Relaxed structures: In2Al3AsBi4

In In2Al3AsBi4, every Al atom was replaced by B or Ga. Each began in the structure of In2Al3AsBi4, and the atoms and the lattice relaxed within its symmetry.

In2Al3AsBi4 (R3m), relaxed in vdW-DF2 (VASP):
{"group": "R3m", "cell": {"a": 4.69, "c": 58.036}, "sites": [["Al", "3a", 0, 0, 0.204], ["Al", "3a", 0, 0, 0.3987], ["Al", "3a", 0, 0, 0.9996], ["As", "3a", 0, 0, 0.5483], ["Bi", "3a", 0, 0, 0.1548], ["Bi", "3a", 0, 0, 0.3493], ["Bi", "3a", 0, 0, 0.7481], ["Bi", "3a", 0, 0, 0.9506], ["In", "3a", 0, 0, 0.5961], ["In", "3a", 0, 0, 0.8005]]}

In2Al3AsBi4 (R3m), relaxed in HSE12s (our DFT code):
{"group": "R3m", "cell": {"a": 4.498, "c": 55.457}, "sites": [["Al", "3a", 0, 0, 0.0006], ["Al", "3a", 0, 0, 0.6011], ["Al", "3a", 0, 0, 0.7961], ["As", "3a", 0, 0, 0.4516], ["Bi", "3a", 0, 0, 0.0498], ["Bi", "3a", 0, 0, 0.2515], ["Bi", "3a", 0, 0, 0.6508], ["Bi", "3a", 0, 0, 0.8455], ["In", "3a", 0, 0, 0.1992], ["In", "3a", 0, 0, 0.4038]]}

In2B3AsBi4 (R3m), relaxed in PBEsol (our DFT code):
{"group": "R3m", "cell": {"a": 3.513, "c": 66.736}, "sites": [["As", "3a", 0, 0, 0.4541], ["B", "3a", 0, 0, 0.6113], ["B", "3a", 0, 0, 0.7964], ["B", "3a", 0, 0, 0.9949], ["Bi", "3a", 0, 0, 0.0297], ["Bi", "3a", 0, 0, 0.2611], ["Bi", "3a", 0, 0, 0.6459], ["Bi", "3a", 0, 0, 0.8331], ["In", "3a", 0, 0, 0.2113], ["In", "3a", 0, 0, 0.4122]]}

In2B3AsBi4 (R3m), relaxed in HSE06 (our DFT code):
{"group": "R3m", "cell": {"a": 3.536, "c": 67.742}, "sites": [["As", "3a", 0, 0, 0.5451], ["B", "3a", 0, 0, 0.0067], ["B", "3a", 0, 0, 0.2028], ["B", "3a", 0, 0, 0.3888], ["Bi", "3a", 0, 0, 0.1667], ["Bi", "3a", 0, 0, 0.3548], ["Bi", "3a", 0, 0, 0.7383], ["Bi", "3a", 0, 0, 0.9726], ["In", "3a", 0, 0, 0.5863], ["In", "3a", 0, 0, 0.7878]]}

In2B3AsBi4 (R3m), relaxed in HSE12s (our DFT code):
{"group": "R3m", "cell": {"a": 3.535, "c": 67.667}, "sites": [["As", "3a", 0, 0, 0.5451], ["B", "3a", 0, 0, 0.0069], ["B", "3a", 0, 0, 0.2028], ["B", "3a", 0, 0, 0.3889], ["Bi", "3a", 0, 0, 0.1667], ["Bi", "3a", 0, 0, 0.3549], ["Bi", "3a", 0, 0, 0.7382], ["Bi", "3a", 0, 0, 0.9728], ["In", "3a", 0, 0, 0.5863], ["In", "3a", 0, 0, 0.7874]]}

In2B3AsBi4 (R3m), relaxed in LDA (CP2K):
{"group": "R3m", "cell": {"a": 3.519, "c": 64.978}, "sites": [["As", "3a", 0, 0, 0.5459], ["B", "3a", 0, 0, 0.0061], ["B", "3a", 0, 0, 0.2036], ["B", "3a", 0, 0, 0.3894], ["Bi", "3a", 0, 0, 0.1663], ["Bi", "3a", 0, 0, 0.3541], ["Bi", "3a", 0, 0, 0.7384], ["Bi", "3a", 0, 0, 0.9706], ["In", "3a", 0, 0, 0.5887], ["In", "3a", 0, 0, 0.787]]}

In2Ga3AsBi4 (R3m), relaxed in r2SCAN (our DFT code):
{"group": "R3m", "cell": {"a": 4.516, "c": 55.6}, "sites": [["As", "3a", 0, 0, 0.4515], ["Bi", "3a", 0, 0, 0.0495], ["Bi", "3a", 0, 0, 0.2518], ["Bi", "3a", 0, 0, 0.6508], ["Bi", "3a", 0, 0, 0.8455], ["Ga", "3a", 0, 0, 0.0003], ["Ga", "3a", 0, 0, 0.6012], ["Ga", "3a", 0, 0, 0.796], ["In", "3a", 0, 0, 0.1994], ["In", "3a", 0, 0, 0.4039]]}

In2Ga3AsBi4 (R3m), relaxed in PBEsol (our DFT code):
{"group": "R3m", "cell": {"a": 4.487, "c": 55.582}, "sites": [["As", "3a", 0, 0, 0.4518], ["Bi", "3a", 0, 0, 0.0494], ["Bi", "3a", 0, 0, 0.2518], ["Bi", "3a", 0, 0, 0.6507], ["Bi", "3a", 0, 0, 0.8451], ["Ga", "3a", 0, 0, 0.0003], ["Ga", "3a", 0, 0, 0.6013], ["Ga", "3a", 0, 0, 0.7955], ["In", "3a", 0, 0, 0.1996], ["In", "3a", 0, 0, 0.4045]]}

In2Ga3AsBi4 (R3m), relaxed in vdW-DF2 (VASP):
{"group": "R3m", "cell": {"a": 4.733, "c": 58.559}, "sites": [["As", "3a", 0, 0, 0.4514], ["Bi", "3a", 0, 0, 0.0495], ["Bi", "3a", 0, 0, 0.2517], ["Bi", "3a", 0, 0, 0.6507], ["Bi", "3a", 0, 0, 0.8454], ["Ga", "3a", 0, 0, 0.0004], ["Ga", "3a", 0, 0, 0.6013], ["Ga", "3a", 0, 0, 0.7956], ["In", "3a", 0, 0, 0.1996], ["In", "3a", 0, 0, 0.4044]]}

In2Ga3AsBi4 (R3m), relaxed in r2SCAN+SOC (our DFT code):
{"group": "R3m", "cell": {"a": 4.525, "c": 55.796}, "sites": [["As", "3a", 0, 0, 0.4518], ["Bi", "3a", 0, 0, 0.0496], ["Bi", "3a", 0, 0, 0.2518], ["Bi", "3a", 0, 0, 0.6508], ["Bi", "3a", 0, 0, 0.8451], ["Ga", "3a", 0, 0, 0.0005], ["Ga", "3a", 0, 0, 0.6013], ["Ga", "3a", 0, 0, 0.7953], ["In", "3a", 0, 0, 0.1993], ["In", "3a", 0, 0, 0.4044]]}

In2Ga3AsBi4 (R3m), relaxed in HSE06 (our DFT code):
{"group": "R3m", "cell": {"a": 4.516, "c": 55.525}, "sites": [["As", "3a", 0, 0, 0.5486], ["Bi", "3a", 0, 0, 0.1543], ["Bi", "3a", 0, 0, 0.3492], ["Bi", "3a", 0, 0, 0.7483], ["Bi", "3a", 0, 0, 0.9503], ["Ga", "3a", 0, 0, 0.2038], ["Ga", "3a", 0, 0, 0.3988], ["Ga", "3a", 0, 0, 0.9996], ["In", "3a", 0, 0, 0.5963], ["In", "3a", 0, 0, 0.8007]]}

In2Ga3AsBi4 (R3m), relaxed in HSE12s (our DFT code):
{"group": "R3m", "cell": {"a": 4.511, "c": 55.48}, "sites": [["As", "3a", 0, 0, 0.5487], ["Bi", "3a", 0, 0, 0.1543], ["Bi", "3a", 0, 0, 0.3492], ["Bi", "3a", 0, 0, 0.7484], ["Bi", "3a", 0, 0, 0.9503], ["Ga", "3a", 0, 0, 0.2038], ["Ga", "3a", 0, 0, 0.3988], ["Ga", "3a", 0, 0, 0.9995], ["In", "3a", 0, 0, 0.5964], ["In", "3a", 0, 0, 0.8008]]}

In2Ga3AsBi4 (R3m), relaxed in LDA (CP2K):
{"group": "R3m", "cell": {"a": 4.443, "c": 54.848}, "sites": [["As", "3a", 0, 0, 0.5483], ["Bi", "3a", 0, 0, 0.1546], ["Bi", "3a", 0, 0, 0.3493], ["Bi", "3a", 0, 0, 0.7482], ["Bi", "3a", 0, 0, 0.9506], ["Ga", "3a", 0, 0, 0.2042], ["Ga", "3a", 0, 0, 0.3987], ["Ga", "3a", 0, 0, 0.9998], ["In", "3a", 0, 0, 0.596], ["In", "3a", 0, 0, 0.8004]]}

In2Ga3AsBi4 (R3m), held on the lattice of In2Al3AsBi4, relaxed in r2SCAN (our DFT code):
{"group": "R3m", "cell": {"a": 4.509, "c": 55.61}, "sites": [["As", "3a", 0, 0, 0.4515], ["Bi", "3a", 0, 0, 0.0495], ["Bi", "3a", 0, 0, 0.2518], ["Bi", "3a", 0, 0, 0.6508], ["Bi", "3a", 0, 0, 0.8455], ["Ga", "3a", 0, 0, 0.0003], ["Ga", "3a", 0, 0, 0.6013], ["Ga", "3a", 0, 0, 0.796], ["In", "3a", 0, 0, 0.1994], ["In", "3a", 0, 0, 0.404]]}

In2Ga3AsBi4 (R3m), held on the lattice of In2Al3AsBi4, relaxed in PBEsol (our DFT code):
{"group": "R3m", "cell": {"a": 4.493, "c": 55.391}, "sites": [["As", "3a", 0, 0, 0.4519], ["Bi", "3a", 0, 0, 0.0495], ["Bi", "3a", 0, 0, 0.2518], ["Bi", "3a", 0, 0, 0.6507], ["Bi", "3a", 0, 0, 0.8452], ["Ga", "3a", 0, 0, 0.0003], ["Ga", "3a", 0, 0, 0.6012], ["Ga", "3a", 0, 0, 0.7955], ["In", "3a", 0, 0, 0.1995], ["In", "3a", 0, 0, 0.4044]]}

In2Ga3AsBi4 (R3m), held on the lattice of In2Al3AsBi4, relaxed in HSE06 (our DFT code):
{"group": "R3m", "cell": {"a": 4.502, "c": 55.514}, "sites": [["As", "3a", 0, 0, 0.4514], ["Bi", "3a", 0, 0, 0.0496], ["Bi", "3a", 0, 0, 0.2516], ["Bi", "3a", 0, 0, 0.6508], ["Bi", "3a", 0, 0, 0.8457], ["Ga", "3a", 0, 0, 0.0005], ["Ga", "3a", 0, 0, 0.6012], ["Ga", "3a", 0, 0, 0.7962], ["In", "3a", 0, 0, 0.1993], ["In", "3a", 0, 0, 0.4037]]}

In2Ga3AsBi4 (R3m), held on the lattice of In2Al3AsBi4, relaxed in HSE12s (our DFT code):
{"group": "R3m", "cell": {"a": 4.498, "c": 55.456}, "sites": [["As", "3a", 0, 0, 0.5487], ["Bi", "3a", 0, 0, 0.1543], ["Bi", "3a", 0, 0, 0.3492], ["Bi", "3a", 0, 0, 0.7484], ["Bi", "3a", 0, 0, 0.9503], ["Ga", "3a", 0, 0, 0.2038], ["Ga", "3a", 0, 0, 0.3987], ["Ga", "3a", 0, 0, 0.9995], ["In", "3a", 0, 0, 0.5963], ["In", "3a", 0, 0, 0.8007]]}

In2Ga3AsBi4 (R3m), held on the lattice of In2Al3AsBi4, relaxed in LDA (CP2K):
{"group": "R3m", "cell": {"a": 4.447, "c": 54.726}, "sites": [["As", "3a", 0, 0, 0.4518], ["Bi", "3a", 0, 0, 0.0494], ["Bi", "3a", 0, 0, 0.2518], ["Bi", "3a", 0, 0, 0.6507], ["Bi", "3a", 0, 0, 0.8455], ["Ga", "3a", 0, 0, 0.0002], ["Ga", "3a", 0, 0, 0.6012], ["Ga", "3a", 0, 0, 0.7958], ["In", "3a", 0, 0, 0.1995], ["In", "3a", 0, 0, 0.404]]}
